Relaxed structures: CaF2

In CaF2, one Ca atom in 8 was replaced by Zn, Ga or Rh. All runs used one cell of 24 atoms, in which the atoms and the lattice relaxed.

Zn substituting for Ca in CaF2 (Pnma), 1 in 8, relaxed in HSE06:
24
Lattice="-5.9882 3.6396 0.1159 5.9882 3.6396 -0.1159 0.1369 3.6396 -6.8524" pbc="T T T"
F 0.889 6.367 -6.308
F 0.889 10.011 -6.308
Ca 4.575 6.385 -6.227
Ca -1.413 6.354 -6.111
F 3.098 8.189 -5.822
F -3.057 8.189 -5.573
F -0.081 4.549 -4.614
F -0.071 8.189 -4.336
Ca 1.604 6.318 -4.15
Ca -4.384 6.42 -4.034
F 4.007 6.317 -3.945
F -1.981 6.421 -3.83
Zn 4.492 4.549 -3.032
F -3.745 4.549 -2.898
F 2.456 4.549 -2.939
Ca -1.408 4.549 -2.636
F 0.352 3.002 -2.268
F 0.352 6.097 -2.268
F 2.977 2.624 -1.065
F 5.035 4.549 -1.116
F -3.011 2.835 -0.949
Ca 1.503 4.549 -0.813
Ca -4.54 4.549 -0.685
F -0.91 4.549 -0.42

Zn substituting for Ca in CaF2 (Pnma), 1 in 8, relaxed in PBEsol:
24
Lattice="-5.9208 3.5876 0.103 5.9208 3.5876 -0.103 0.1216 3.5876 -6.8045" pbc="T T T"
F 0.875 6.268 -6.278
F 0.875 9.876 -6.278
Ca 4.512 6.291 -6.161
Ca -1.409 6.266 -6.058
F 3.023 8.072 -5.756
F -3.031 8.072 -5.544
F -0.09 4.485 -4.572
F -0.08 8.072 -4.342
Ca 1.578 6.228 -4.135
Ca -4.343 6.329 -4.032
F 3.953 6.229 -3.906
F -1.968 6.327 -3.803
Zn 4.458 4.485 -2.975
F -3.719 4.485 -2.893
F 2.409 4.485 -2.91
Ca -1.413 4.485 -2.593
F 0.333 2.921 -2.247
F 0.333 6.048 -2.247
F 2.967 2.577 -1.071
F 4.956 4.485 -1.054
F -2.954 2.805 -0.968
Ca 1.491 4.485 -0.809
Ca -4.502 4.485 -0.712
F -0.875 4.485 -0.413

Zn substituting for Ca in CaF2 (Pnma), 1 in 8, relaxed in r2SCAN:
24
Lattice="-5.9369 3.5819 0.0922 5.9369 3.5819 -0.0922 0.1092 3.5819 -6.8196" pbc="T T T"
F 0.875 6.252 -6.306
F 0.875 9.866 -6.306
Ca 4.523 6.285 -6.152
Ca -1.414 6.252 -6.06
F 2.996 8.059 -5.744
F -3.06 8.059 -5.549
F -0.116 4.477 -4.593
F -0.099 8.059 -4.369
Ca 1.582 6.217 -4.161
Ca -4.355 6.319 -4.068
F 3.961 6.214 -3.893
F -1.976 6.323 -3.801
Zn 4.464 4.477 -2.964
F -3.742 4.477 -2.918
F 2.406 4.477 -2.911
Ca -1.441 4.477 -2.572
F 0.327 2.894 -2.251
F 0.327 6.061 -2.251
F 2.998 2.557 -1.082
F -2.939 2.816 -0.99
F 4.949 4.477 -1.031
Ca 1.498 4.477 -0.814
Ca -4.53 4.477 -0.744
F -0.86 4.477 -0.4

Ga substituting for Ca in CaF2 (Pnma), 1 in 8, spin-polarized, relaxed in HSE06:
24
Lattice="-5.9721 3.6131 0.0038 5.9721 3.6131 -0.0038 0.0043 3.6131 -7.0624" pbc="T T T"
F 0.794 6.364 -6.47
F 0.794 9.895 -6.47
Ca -1.551 6.298 -6.397
Ca 4.421 6.348 -6.401
F 2.884 8.129 -5.896
F -3.145 8.129 -5.819
F -0.064 4.516 -4.597
F -0.186 8.129 -4.578
Ca -4.498 6.348 -4.292
Ca 1.475 6.297 -4.296
F 3.932 6.259 -4.062
F -2.04 6.387 -4.059
Ga 4.368 4.516 -3.195
F -3.812 4.516 -3.079
F 2.385 4.516 -3.069
Ca -1.455 4.516 -2.698
F 0.313 2.959 -2.311
F 0.313 6.074 -2.311
F 2.977 2.602 -1.087
F -2.995 2.818 -1.083
Ca -4.58 4.516 -0.793
Ca 1.488 4.516 -0.819
F -0.862 0.903 -0.48
F -0.904 4.516 -0.484

Ga substituting for Ca in CaF2 (Pnma), 1 in 8, spin-polarized, relaxed in PBEsol:
24
Lattice="-5.9047 3.5703 0.0189 5.9047 3.5703 -0.0189 0.0221 3.5703 -6.9704" pbc="T T T"
F 0.809 6.268 -6.411
F 0.809 9.798 -6.411
Ca -1.507 6.229 -6.278
Ca 4.398 6.267 -6.297
F 2.856 8.033 -5.817
F -3.103 8.033 -5.732
F -0.077 4.463 -4.567
F -0.164 8.033 -4.556
Ca 1.485 6.215 -4.255
Ca -4.42 6.281 -4.236
F 3.886 6.202 -4.002
F -2.019 6.294 -3.983
Ga 4.381 4.463 -3.08
F -3.774 4.463 -3.027
F 2.345 4.463 -3
Ca -1.452 4.463 -2.644
F 0.295 2.885 -2.289
F 0.295 6.04 -2.289
F 2.968 2.561 -1.091
F -2.937 2.795 -1.072
Ca -4.532 4.463 -0.794
Ca 1.486 4.463 -0.811
F -0.896 0.893 -0.536
F -0.868 4.463 -0.466

Ga substituting for Ca in CaF2 (Pnma), 1 in 8, spin-polarized, relaxed in r2SCAN:
24
Lattice="-5.9181 3.5689 0.0041 5.9181 3.5689 -0.0041 0.0046 3.5689 -7.0182" pbc="T T T"
F 0.809 6.262 -6.463
F 0.809 9.798 -6.463
Ca -1.521 6.23 -6.311
Ca 4.397 6.261 -6.315
F 2.825 8.03 -5.827
F -3.123 8.03 -5.745
F -0.102 4.461 -4.592
F -0.216 8.03 -4.618
Ca 1.473 6.213 -4.3
Ca -4.445 6.278 -4.296
F 3.889 6.194 -4.007
F -2.029 6.297 -4.003
F -3.807 4.461 -3.079
Ga 4.346 4.461 -3.149
F 2.357 4.461 -3.03
Ca -1.478 4.461 -2.624
F 0.315 2.896 -2.294
F 0.315 6.026 -2.294
F 2.996 2.533 -1.104
F -2.922 2.82 -1.1
Ca -4.578 4.461 -0.849
Ca 1.501 4.461 -0.823
F -0.904 0.892 -0.479
F -0.852 4.461 -0.452

Rh substituting for Ca in CaF2 (Pnma), 1 in 8, spin-polarized, relaxed in HSE06:
24
Lattice="-5.9498 3.6037 0.0691 5.9498 3.6037 -0.0691 0.0807 3.6037 -7.0289" pbc="T T T"
F 0.862 6.283 -6.479
F 0.862 9.933 -6.479
Ca 4.5 6.286 -6.361
Ca -1.449 6.327 -6.291
F 2.971 8.108 -5.91
F -3.042 8.108 -5.784
F -0.038 8.108 -4.721
F -0.013 4.505 -4.579
Ca 1.576 6.257 -4.285
Ca -4.374 6.357 -4.216
F 3.909 6.29 -4.089
F -2.041 6.323 -4.02
F -3.777 4.505 -2.998
Rh 4.688 4.505 -2.973
F 2.285 4.505 -2.935
Ca -1.469 4.505 -2.729
F 0.173 2.686 -2.372
F 0.173 6.323 -2.372
F 2.96 2.586 -1.071
F -2.989 2.82 -1.002
Ca 1.551 4.505 -0.757
Ca -4.538 4.505 -0.735
F 4.964 4.505 -0.706
F -0.825 4.505 -0.549

Rh substituting for Ca in CaF2 (Pnma), 1 in 8, spin-polarized, relaxed in PBEsol:
24
Lattice="-5.8847 3.5581 0.0686 5.8847 3.5581 -0.0686 0.0799 3.5581 -6.973" pbc="T T T"
F 0.854 6.2 -6.439
F 0.854 9.811 -6.439
Ca 4.449 6.203 -6.297
Ca -1.436 6.25 -6.228
F 2.921 8.006 -5.849
F -3.028 8.006 -5.719
F -0.052 8.006 -4.707
F -0.023 4.448 -4.547
Ca 1.561 6.171 -4.269
Ca -4.324 6.282 -4.2
F 3.873 6.215 -4.051
F -2.012 6.238 -3.982
F -3.751 4.448 -2.989
F 2.286 4.448 -2.913
Rh 4.651 4.448 -2.946
Ca -1.47 4.448 -2.673
F 0.192 2.67 -2.336
F 0.192 6.225 -2.336
F 2.941 2.533 -1.074
F -2.944 2.804 -1.005
Ca -4.511 4.448 -0.757
Ca 1.541 4.448 -0.764
F 4.886 4.448 -0.7
F -0.808 4.448 -0.525

Rh substituting for Ca in CaF2 (Pnma), 1 in 8, spin-polarized, relaxed in r2SCAN:
24
Lattice="-5.9054 3.5615 0.0613 5.9054 3.5615 -0.0613 0.0713 3.5615 -6.9898" pbc="T T T"
F 0.864 6.208 -6.468
F 0.864 9.819 -6.468
Ca 4.471 6.215 -6.286
Ca -1.434 6.25 -6.225
F 2.908 8.013 -5.852
F -3.053 8.013 -5.724
F -0.074 8.013 -4.731
F -0.053 4.452 -4.589
Ca 1.561 6.179 -4.292
Ca -4.344 6.287 -4.231
F -2.028 6.239 -3.981
F 3.877 6.226 -4.042
F -3.79 4.452 -3.003
F 2.276 4.452 -2.928
Rh 4.652 4.452 -2.934
Ca -1.496 4.452 -2.654
F 0.188 2.679 -2.338
F 0.188 6.225 -2.338
F 2.981 2.528 -1.091
F -2.924 2.815 -1.029
Ca -4.52 4.452 -0.769
Ca 1.541 4.452 -0.778
F 4.912 4.452 -0.679
F -0.806 4.452 -0.508
